InB5N3P3 (Cm)

InB5N3P3 was modelled from GaB5N3P3 (Cm; itself made from BN by substitution) by replacing Ga by In.

The geometry is from r2SCAN (VASP, 520 eV cutoff) under symmetry constraints. Values from the machine-learned potential PET-OMAD-S follow a separate relaxation.

Computing times, on virtual CPUs of a shared Intel Xeon server
Method | k-points | One run
r2SCAN (VASP) | 11×11×4 | 4.8 min on 4 CPUs
MS-B86bl (VASP) | 11×11×4 | 3.7 min on 6 CPUs
HSE06 (VASP) | 12×12×4 | 2.8 h on 16 CPUs
PET-OMAD-S | n/a | under 1 s on 1 CPU
One run is the wall time to compute the 12-atom cell from scratch, at fixed geometry with those k-points, plus any analysis of its bands, orbitals and charges, which differs between methods. HSE06 (VASP) takes its exact exchange from every second k-point along each axis.

An atom moved by 1.6 Å as the cell relaxed, so its bonds may not be those that it was built with. The cell's proportions changed by 34% as it relaxed. A machine-learned potential finds that this structure, once disturbed, distorts and gains at least 14 meV per atom. The formation energy's elemental references include orthorhombic P. The density of states is a broadened average over interpolated bands, and can be 20% or more from the value at the Fermi level itself.

The crystal is monoclinic, Cm (No. 8), with a = 12.383 Å, b = 2.611 Å, c = 8.398 Å, β = 90.1°. Its sites are B 2a (0.1694, 0, 0.497), 2a (0.9855, 0, 0.331), 2a (0.8081, 0, 0.657), 2a (0.6536, 0, 0.245), 2a (0.2869, 0, 0.081); N 2a (0.1166, 0, 0.326), 2a (0.7081, 0, 0.554), 2a (0.7334, 0, 0.129); P 2a (0.4436, 0, 0.163), 2a (0.9534, 0, 0.556), 2a (0.3365, 0, 0.837); In 2a (0.5551, 0, 0.873).

Property | Method and value
Formation energy (eV/atom) | r2SCAN gives −0.359, PET-OMAD-S gives −0.368
Volume per atom (Å³) | r2SCAN gives 11.31, PET-OMAD-S gives 11.24
Bulk modulus (GPa) | PET-OMAD-S gives 128
Density of states within 0.4 eV of E_F (states/eV per atom) | r2SCAN gives 0.08

It has no band gap in r2SCAN, and the states at the Fermi level are mainly P p and In p. It has none in HSE06 either. The tight-binding model GFN1-xTB has no result, as it relaxes the parent to another structure.

At 0 K, PET-OMAD-S finds it unstable, with imaginary vibration in a supercell of 48 atoms (down to 354i cm⁻¹).